Relaxed structures: Ag3In

In Ag3In, every In atom was replaced by Mg, Sn or Au. Each began in the structure of Ag3In, and the atoms and the lattice relaxed within its symmetry.

Ag3Mg (Pm-3m), relaxed in PBEsol (VASP):
{"group": "Pm-3m", "cell": {"a": 4.08}, "sites": [["Ag", "3c", 0, 0.5, 0.5], ["Mg", "1a", 0, 0, 0]]}

Ag3Mg (Pm-3m), relaxed in LDA (GPAW):
{"group": "Pm-3m", "cell": {"a": 4.025}, "sites": [["Ag", "3c", 0, 0.5, 0.5], ["Mg", "1a", 0, 0, 0]]}

Ag3Mg (Pm-3m), relaxed in r2SCAN+D3(BJ) (VASP):
{"group": "Pm-3m", "cell": {"a": 4.085}, "sites": [["Ag", "3c", 0, 0.5, 0.5], ["Mg", "1a", 0, 0, 0]]}

Ag3Sn (Pm-3m), relaxed in r2SCAN+D3(BJ) (VASP):
{"group": "Pm-3m", "cell": {"a": 4.187}, "sites": [["Ag", "3c", 0, 0.5, 0.5], ["Sn", "1a", 0, 0, 0]]}

Ag3Au (Pm-3m), relaxed in PBEsol (VASP):
{"group": "Pm-3m", "cell": {"a": 4.055}, "sites": [["Ag", "3c", 0, 0.5, 0.5], ["Au", "1a", 0, 0, 0]]}

Ag3Au (Pm-3m), relaxed in r2SCAN+D3(BJ) (VASP):
{"group": "Pm-3m", "cell": {"a": 4.077}, "sites": [["Ag", "3c", 0, 0.5, 0.5], ["Au", "1a", 0, 0, 0]]}

Ag3Au (Pm-3m), held on the lattice of Ag3In, relaxed in PBEsol (VASP):
{"group": "Pm-3m", "cell": {"a": 4.14}, "sites": [["Ag", "3c", 0, 0.5, 0.5], ["Au", "1a", 0, 0, 0]]}

Ag3Au (Pm-3m), held on the lattice of Ag3In, relaxed in r2SCAN+D3(BJ) (VASP):
{"group": "Pm-3m", "cell": {"a": 4.157}, "sites": [["Ag", "3c", 0, 0.5, 0.5], ["Au", "1a", 0, 0, 0]]}
